Relaxed structures: BiInO3

In BiInO3, one In atom in 8 was replaced by Al, Ti or Tl. All runs used one cell of 40 atoms, in which the atoms and the lattice relaxed.

BiInO3 (Pnma), relaxed in r2SCAN+D3(BJ):
{"group": "Pnma", "cell": {"a": 6.022, "b": 8.095, "c": 5.581}, "sites": [["Bi", "4c", 0.0424, 0.25, 0.4879], ["In", "4a", 0, 0, 0], ["O", "4c", 0.0451, 0.75, 0.1327], ["O", "8d", 0.184, 0.5573, 0.6699]]}

Al substituting for In in BiInO3 (Pnma), 1 in 8, relaxed in HSE06:
{"group": "P-1", "cell": {"a": 8.137, "b": 8.166, "c": 9.761, "alpha": 112.61, "beta": 112.74, "gamma": 94.08}, "sites": [["Al", "1a", 0, 0, 0], ["Bi", "2i", 0.1397, 0.6101, 0.7615], ["Bi", "2i", 0.1434, 0.1042, 0.7527], ["Bi", "2i", 0.3365, 0.3776, 0.2397], ["Bi", "2i", 0.3558, 0.9102, 0.2556], ["In", "1c", 0, 0.5, 0], ["In", "1d", 0.5, 0, 0], ["In", "1e", 0.5, 0.5, 0], ["In", "2i", 0.2474, 0.7477, 0.4988], ["In", "2i", 0.2525, 0.2548, 0.5038], ["O", "2i", 0.0213, 0.2, 0.552], ["O", "2i", 0.0371, 0.7503, 0.946], ["O", "2i", 0.0796, 0.0403, 0.2314], ["O", "2i", 0.1474, 0.4611, 0.4359], ["O", "2i", 0.2057, 0.6708, 0.2479], ["O", "2i", 0.2132, 0.3992, 0.9436], ["O", "2i", 0.2604, 0.0905, 0.0478], ["O", "2i", 0.2857, 0.8336, 0.7514], ["O", "2i", 0.3489, 0.0309, 0.5463], ["O", "2i", 0.4214, 0.4697, 0.752], ["O", "2i", 0.4563, 0.7751, 0.0562], ["O", "2i", 0.473, 0.2817, 0.4307]]}

Al substituting for In in BiInO3 (Pnma), 1 in 8, relaxed in PBEsol:
{"group": "P-1", "cell": {"a": 8.14, "b": 8.168, "c": 9.759, "alpha": 112.7, "beta": 112.81, "gamma": 93.91}, "sites": [["Al", "1a", 0, 0, 0], ["Bi", "2i", 0.1442, 0.0973, 0.7482], ["Bi", "2i", 0.1449, 0.6074, 0.7637], ["Bi", "2i", 0.3317, 0.3791, 0.2379], ["Bi", "2i", 0.3526, 0.9137, 0.2551], ["In", "1c", 0, 0.5, 0], ["In", "1d", 0.5, 0, 0], ["In", "1e", 0.5, 0.5, 0], ["In", "2i", 0.2482, 0.7467, 0.4985], ["In", "2i", 0.2532, 0.2559, 0.5039], ["O", "2i", 0.0189, 0.1959, 0.5457], ["O", "2i", 0.0349, 0.7494, 0.9477], ["O", "2i", 0.0813, 0.043, 0.2321], ["O", "2i", 0.1499, 0.4622, 0.435], ["O", "2i", 0.2075, 0.6677, 0.2481], ["O", "2i", 0.2137, 0.4013, 0.9417], ["O", "2i", 0.2581, 0.0869, 0.0463], ["O", "2i", 0.2861, 0.8364, 0.7514], ["O", "2i", 0.3469, 0.0301, 0.5468], ["O", "2i", 0.4181, 0.4719, 0.7521], ["O", "2i", 0.452, 0.7735, 0.0523], ["O", "2i", 0.4711, 0.2786, 0.4295]]}

Al substituting for In in BiInO3 (Pnma), 1 in 8, relaxed in r2SCAN:
{"group": "P-1", "cell": {"a": 8.148, "b": 8.176, "c": 9.788, "alpha": 112.68, "beta": 112.74, "gamma": 93.97}, "sites": [["Al", "1a", 0, 0, 0], ["Bi", "2i", 0.1399, 0.6085, 0.7604], ["Bi", "2i", 0.1441, 0.103, 0.752], ["Bi", "2i", 0.3366, 0.3787, 0.2399], ["Bi", "2i", 0.355, 0.91, 0.2544], ["In", "1c", 0, 0.5, 0], ["In", "1d", 0.5, 0, 0], ["In", "1e", 0.5, 0.5, 0], ["In", "2i", 0.2479, 0.7481, 0.499], ["In", "2i", 0.2522, 0.2542, 0.5029], ["O", "2i", 0.021, 0.2005, 0.5508], ["O", "2i", 0.0368, 0.7503, 0.9473], ["O", "2i", 0.08, 0.0425, 0.2312], ["O", "2i", 0.1487, 0.4625, 0.4375], ["O", "2i", 0.2052, 0.6697, 0.248], ["O", "2i", 0.2141, 0.4007, 0.9441], ["O", "2i", 0.2596, 0.0888, 0.0473], ["O", "2i", 0.287, 0.8344, 0.7514], ["O", "2i", 0.3477, 0.0309, 0.5471], ["O", "2i", 0.4198, 0.469, 0.7518], ["O", "2i", 0.4579, 0.7752, 0.0564], ["O", "2i", 0.4732, 0.2818, 0.4318]]}

Al substituting for In in BiInO3 (Pnma), 1 in 8, relaxed in r2SCAN+D3(BJ):
{"group": "P-1", "cell": {"a": 8.122, "b": 8.152, "c": 9.753, "alpha": 112.7, "beta": 112.71, "gamma": 94.01}, "sites": [["Al", "1a", 0, 0, 0], ["Bi", "2i", 0.1404, 0.6071, 0.7598], ["Bi", "2i", 0.1449, 0.1024, 0.7516], ["Bi", "2i", 0.3362, 0.3795, 0.2402], ["Bi", "2i", 0.3544, 0.9103, 0.2534], ["In", "1c", 0, 0.5, 0], ["In", "1d", 0.5, 0, 0], ["In", "1e", 0.5, 0.5, 0], ["In", "2i", 0.2482, 0.7483, 0.499], ["In", "2i", 0.2522, 0.254, 0.5026], ["O", "2i", 0.0208, 0.2003, 0.5506], ["O", "2i", 0.0374, 0.7504, 0.9481], ["O", "2i", 0.0797, 0.0435, 0.2314], ["O", "2i", 0.1486, 0.4631, 0.4385], ["O", "2i", 0.2056, 0.6697, 0.248], ["O", "2i", 0.2144, 0.4005, 0.9442], ["O", "2i", 0.2599, 0.0887, 0.0474], ["O", "2i", 0.2874, 0.834, 0.7514], ["O", "2i", 0.3478, 0.0314, 0.5481], ["O", "2i", 0.4195, 0.4694, 0.7517], ["O", "2i", 0.4577, 0.7749, 0.0563], ["O", "2i", 0.4737, 0.283, 0.4328]]}

Ti substituting for In in BiInO3 (Pnma), 1 in 8, spin-polarized, relaxed in HSE06:
{"group": "P-1", "cell": {"a": 8.185, "b": 8.197, "c": 9.797, "alpha": 112.72, "beta": 112.63, "gamma": 94.31}, "sites": [["Bi", "2i", 0.1364, 0.0999, 0.7557], ["Bi", "2i", 0.1515, 0.6154, 0.7556], ["Bi", "2i", 0.3472, 0.8925, 0.2512], ["Bi", "2i", 0.3577, 0.3981, 0.2502], ["In", "1c", 0, 0.5, 0], ["In", "1d", 0.5, 0, 0], ["In", "1e", 0.5, 0.5, 0], ["In", "2i", 0.2495, 0.25, 0.5007], ["In", "2i", 0.2495, 0.7501, 0.5012], ["O", "2i", 0.0229, 0.7073, 0.5613], ["O", "2i", 0.0433, 0.2251, 0.9474], ["O", "2i", 0.0807, 0.5362, 0.2503], ["O", "2i", 0.1478, 0.9607, 0.4365], ["O", "2i", 0.2044, 0.1633, 0.2418], ["O", "2i", 0.2064, 0.9044, 0.9493], ["O", "2i", 0.2819, 0.3312, 0.7508], ["O", "2i", 0.2846, 0.6033, 0.0568], ["O", "2i", 0.3525, 0.5343, 0.5558], ["O", "2i", 0.4205, 0.9621, 0.7513], ["O", "2i", 0.4556, 0.271, 0.0579], ["O", "2i", 0.4798, 0.796, 0.4445], ["Ti", "1a", 0, 0, 0]]}

Ti substituting for In in BiInO3 (Pnma), 1 in 8, spin-polarized, relaxed in PBEsol:
{"group": "P-1", "cell": {"a": 8.19, "b": 8.193, "c": 9.777, "alpha": 112.77, "beta": 112.74, "gamma": 94.14}, "sites": [["Bi", "2i", 0.0967, 0.139, 0.7588], ["Bi", "2i", 0.1042, 0.6569, 0.7503], ["Bi", "2i", 0.3882, 0.8445, 0.2436], ["Bi", "2i", 0.4044, 0.3547, 0.2531], ["In", "1c", 0, 0.5, 0], ["In", "1d", 0.5, 0, 0], ["In", "1e", 0.5, 0.5, 0], ["In", "2i", 0.2489, 0.2485, 0.5006], ["In", "2i", 0.249, 0.7509, 0.4985], ["O", "2i", 0.0365, 0.5835, 0.249], ["O", "2i", 0.0389, 0.8511, 0.5654], ["O", "2i", 0.0942, 0.7908, 0.0448], ["O", "2i", 0.1587, 0.1952, 0.237], ["O", "2i", 0.2074, 0.5212, 0.5552], ["O", "2i", 0.2222, 0.0403, 0.9511], ["O", "2i", 0.2719, 0.4565, 0.0576], ["O", "2i", 0.2912, 0.9759, 0.439], ["O", "2i", 0.3344, 0.2795, 0.751], ["O", "2i", 0.4002, 0.7162, 0.9419], ["O", "2i", 0.4637, 0.9171, 0.7495], ["O", "2i", 0.4694, 0.65, 0.4485], ["Ti", "1a", 0, 0, 0]]}

Ti substituting for In in BiInO3 (Pnma), 1 in 8, spin-polarized, relaxed in r2SCAN:
{"group": "P-1", "cell": {"a": 8.2, "b": 8.208, "c": 9.812, "alpha": 112.71, "beta": 112.65, "gamma": 94.24}, "sites": [["Bi", "2i", 0.1369, 0.0994, 0.7568], ["Bi", "2i", 0.1524, 0.6142, 0.7553], ["Bi", "2i", 0.3465, 0.8932, 0.2502], ["Bi", "2i", 0.357, 0.3996, 0.2506], ["In", "1c", 0, 0.5, 0], ["In", "1d", 0.5, 0, 0], ["In", "1e", 0.5, 0.5, 0], ["In", "2i", 0.2491, 0.2494, 0.5005], ["In", "2i", 0.2494, 0.7503, 0.5011], ["O", "2i", 0.023, 0.7079, 0.5607], ["O", "2i", 0.0424, 0.2252, 0.9492], ["O", "2i", 0.0815, 0.5373, 0.2505], ["O", "2i", 0.1485, 0.9612, 0.4365], ["O", "2i", 0.2004, 0.1614, 0.24], ["O", "2i", 0.2096, 0.9045, 0.9525], ["O", "2i", 0.2822, 0.3321, 0.7507], ["O", "2i", 0.2846, 0.601, 0.0576], ["O", "2i", 0.3507, 0.5331, 0.5549], ["O", "2i", 0.4188, 0.9613, 0.7509], ["O", "2i", 0.4557, 0.2713, 0.0571], ["O", "2i", 0.4799, 0.7948, 0.4453], ["Ti", "1a", 0, 0, 0]]}

Ti substituting for In in BiInO3 (Pnma), 1 in 8, spin-polarized, relaxed in r2SCAN+D3(BJ):
{"group": "P-1", "cell": {"a": 8.172, "b": 8.182, "c": 9.78, "alpha": 112.72, "beta": 112.62, "gamma": 94.25}, "sites": [["Bi", "2i", 0.1374, 0.0986, 0.7565], ["Bi", "2i", 0.153, 0.6133, 0.755], ["Bi", "2i", 0.3456, 0.8937, 0.2504], ["Bi", "2i", 0.3565, 0.4004, 0.2507], ["In", "1c", 0, 0.5, 0], ["In", "1d", 0.5, 0, 0], ["In", "1e", 0.5, 0.5, 0], ["In", "2i", 0.2493, 0.2496, 0.5005], ["In", "2i", 0.2495, 0.7505, 0.5011], ["O", "2i", 0.0226, 0.7071, 0.5599], ["O", "2i", 0.0429, 0.2254, 0.9495], ["O", "2i", 0.0813, 0.5377, 0.2505], ["O", "2i", 0.1486, 0.9616, 0.4372], ["O", "2i", 0.2011, 0.1621, 0.2408], ["O", "2i", 0.2088, 0.9054, 0.9523], ["O", "2i", 0.2822, 0.3324, 0.7507], ["O", "2i", 0.2843, 0.6014, 0.0569], ["O", "2i", 0.3508, 0.5333, 0.5547], ["O", "2i", 0.4189, 0.9615, 0.751], ["O", "2i", 0.4557, 0.2711, 0.057], ["O", "2i", 0.4798, 0.7951, 0.4454], ["Ti", "1a", 0, 0, 0]]}

Tl substituting for In in BiInO3 (Pnma), 1 in 8, relaxed in HSE06:
{"group": "P-1", "cell": {"a": 8.247, "b": 8.262, "c": 9.861, "alpha": 112.66, "beta": 112.6, "gamma": 94.51}, "sites": [["Bi", "2i", 0.1385, 0.0995, 0.7472], ["Bi", "2i", 0.1499, 0.608, 0.7467], ["Bi", "2i", 0.3503, 0.8861, 0.2484], ["Bi", "2i", 0.3643, 0.4023, 0.2504], ["In", "1c", 0, 0.5, 0], ["In", "1d", 0.5, 0, 0], ["In", "1e", 0.5, 0.5, 0], ["In", "2i", 0.2506, 0.7503, 0.4998], ["In", "2i", 0.2508, 0.2499, 0.5003], ["O", "2i", 0.0208, 0.7042, 0.5573], ["O", "2i", 0.0459, 0.2339, 0.938], ["O", "2i", 0.0803, 0.5347, 0.2508], ["O", "2i", 0.1467, 0.9647, 0.4444], ["O", "2i", 0.218, 0.8922, 0.9404], ["O", "2i", 0.2247, 0.1745, 0.2563], ["O", "2i", 0.2855, 0.3297, 0.7495], ["O", "2i", 0.2883, 0.6036, 0.0585], ["O", "2i", 0.3529, 0.5382, 0.5604], ["O", "2i", 0.4189, 0.9664, 0.7494], ["O", "2i", 0.455, 0.2719, 0.0586], ["O", "2i", 0.4768, 0.7932, 0.439], ["Tl", "1a", 0, 0, 0]]}

Tl substituting for In in BiInO3 (Pnma), 1 in 8, relaxed in PBEsol:
{"group": "P-1", "cell": {"a": 8.253, "b": 8.264, "c": 9.846, "alpha": 112.76, "beta": 112.71, "gamma": 94.35}, "sites": [["Bi", "2i", 0.1422, 0.0949, 0.745], ["Bi", "2i", 0.1535, 0.6036, 0.7463], ["Bi", "2i", 0.3455, 0.8888, 0.2458], ["Bi", "2i", 0.361, 0.4069, 0.2503], ["In", "1c", 0, 0.5, 0], ["In", "1d", 0.5, 0, 0], ["In", "1e", 0.5, 0.5, 0], ["In", "2i", 0.2512, 0.7501, 0.4996], ["In", "2i", 0.2513, 0.2496, 0.4999], ["O", "2i", 0.0216, 0.7053, 0.5565], ["O", "2i", 0.0415, 0.2318, 0.9358], ["O", "2i", 0.0829, 0.5334, 0.2508], ["O", "2i", 0.1483, 0.9681, 0.4492], ["O", "2i", 0.2224, 0.8914, 0.9454], ["O", "2i", 0.2273, 0.1716, 0.2565], ["O", "2i", 0.2847, 0.3323, 0.7492], ["O", "2i", 0.2862, 0.6001, 0.0573], ["O", "2i", 0.351, 0.5362, 0.5597], ["O", "2i", 0.4158, 0.9671, 0.7495], ["O", "2i", 0.4543, 0.2723, 0.0565], ["O", "2i", 0.4751, 0.7904, 0.4384], ["Tl", "1a", 0, 0, 0]]}

Tl substituting for In in BiInO3 (Pnma), 1 in 8, relaxed in r2SCAN:
{"group": "P-1", "cell": {"a": 8.259, "b": 8.275, "c": 9.883, "alpha": 112.66, "beta": 112.62, "gamma": 94.44}, "sites": [["Bi", "2i", 0.1395, 0.0984, 0.747], ["Bi", "2i", 0.1508, 0.6067, 0.7466], ["Bi", "2i", 0.3495, 0.8871, 0.2483], ["Bi", "2i", 0.3634, 0.4033, 0.2502], ["In", "1c", 0, 0.5, 0], ["In", "1d", 0.5, 0, 0], ["In", "1e", 0.5, 0.5, 0], ["In", "2i", 0.2506, 0.7502, 0.4997], ["In", "2i", 0.251, 0.2499, 0.5004], ["O", "2i", 0.0208, 0.7048, 0.5566], ["O", "2i", 0.0459, 0.2344, 0.9386], ["O", "2i", 0.0814, 0.5354, 0.2508], ["O", "2i", 0.1479, 0.9657, 0.4455], ["O", "2i", 0.2197, 0.8926, 0.9415], ["O", "2i", 0.2253, 0.1737, 0.257], ["O", "2i", 0.2864, 0.3306, 0.7496], ["O", "2i", 0.2874, 0.6021, 0.0577], ["O", "2i", 0.3516, 0.5373, 0.5598], ["O", "2i", 0.4177, 0.9656, 0.7494], ["O", "2i", 0.4554, 0.2719, 0.0577], ["O", "2i", 0.4768, 0.7929, 0.4398], ["Tl", "1a", 0, 0, 0]]}

Tl substituting for In in BiInO3 (Pnma), 1 in 8, relaxed in r2SCAN+D3(BJ):
{"group": "P-1", "cell": {"a": 8.234, "b": 8.249, "c": 9.846, "alpha": 112.65, "beta": 112.62, "gamma": 94.48}, "sites": [["Bi", "2i", 0.1402, 0.0975, 0.747], ["Bi", "2i", 0.1516, 0.6061, 0.7466], ["Bi", "2i", 0.3485, 0.8877, 0.2482], ["Bi", "2i", 0.3627, 0.4043, 0.2501], ["In", "1c", 0, 0.5, 0], ["In", "1d", 0.5, 0, 0], ["In", "1e", 0.5, 0.5, 0], ["In", "2i", 0.2507, 0.7502, 0.4997], ["In", "2i", 0.251, 0.2499, 0.5003], ["O", "2i", 0.0207, 0.7046, 0.5564], ["O", "2i", 0.0462, 0.2344, 0.9389], ["O", "2i", 0.0814, 0.5354, 0.2508], ["O", "2i", 0.1479, 0.9658, 0.4458], ["O", "2i", 0.2198, 0.8924, 0.9419], ["O", "2i", 0.2254, 0.1737, 0.2569], ["O", "2i", 0.2866, 0.3305, 0.7496], ["O", "2i", 0.2871, 0.602, 0.0574], ["O", "2i", 0.3516, 0.5371, 0.5596], ["O", "2i", 0.4178, 0.9655, 0.7494], ["O", "2i", 0.4547, 0.2715, 0.0571], ["O", "2i", 0.4769, 0.7932, 0.4401], ["Tl", "1a", 0, 0, 0]]}
